Ag5NO4Se (P4/nmm)

This crystal was derived from Ag5PO4Se (P4/nmm) by replacing P by N.

r2SCAN: meta-GGA DFT (VASP), gave the structure
HSE06: hybrid DFT (VASP), at the r2SCAN geometry
PBEsol: plane-wave DFT (VASP), relaxed for itself
MACE-MPA-0: machine-learned potential, relaxed for itself

Computing times, on virtual CPUs of a shared Intel Xeon server
Method | k-points | One run
r2SCAN (VASP) | 5×5×5 | 3.9 min on 4 CPUs
PBEsol (VASP) | 5×5×5 | 3.9 min on 2 CPUs
rSCAN (VASP) | 5×5×5 | 9.4 min on 2 CPUs
mBEEF (VASP) | 5×5×5 | 3.2 min on 6 CPUs
HSE06 (VASP) | 3×3×3 | 21 min on 16 CPUs
MACE-MPA-0 | n/a | under 1 s on 1 CPU
One run is the wall time to compute the 22-atom cell from scratch, at fixed geometry with those k-points, plus any analysis of its bands, orbitals and charges, which differs between methods.

The density of states is a broadened average over interpolated bands, and can be 20% or more from the value at the Fermi level itself.

Property | Method and value
Band gap (eV) | r2SCAN gives 0.25, HSE06 gives 1.06, PBEsol gives 0.00
Formation energy (eV/atom) | r2SCAN gives −0.135, PBEsol gives −0.105, MACE-MPA-0 gives −0.130
Volume per atom (Å³) | r2SCAN gives 14.71, PBEsol gives 14.18, MACE-MPA-0 gives 15.45
Bulk modulus (GPa) | MACE-MPA-0 gives 52
Density of states within 0.4 eV of E_F (states/eV per atom) | PBEsol gives 0.08

At 0 K, MACE-MPA-0 finds no imaginary vibration at the zone centre.

The crystal is tetragonal (P4/nmm). Its primitive cell in extended XYZ format, in Å:
22
Lattice="6.7403 0 0 0 6.7403 0 0 0 7.123" pbc="T T T"
O 3.37 2.232 6.323
O 0 1.138 0.8
O 1.138 0 6.323
O 2.232 3.37 0.8
O 3.37 4.508 6.323
O 0 5.602 0.8
O 5.602 0 6.323
O 4.508 3.37 0.8
N 0 0 0
N 3.37 3.37 0
Se 3.37 0 3.759
Se 0 3.37 3.364
Ag 3.37 0 0.176
Ag 0 3.37 6.947
Ag 1.912 5.282 2.154
Ag 1.458 4.828 4.969
Ag 4.828 5.282 2.154
Ag 5.282 4.828 4.969
Ag 4.828 1.458 2.154
Ag 5.282 1.912 4.969
Ag 1.912 1.458 2.154
Ag 1.458 1.912 4.969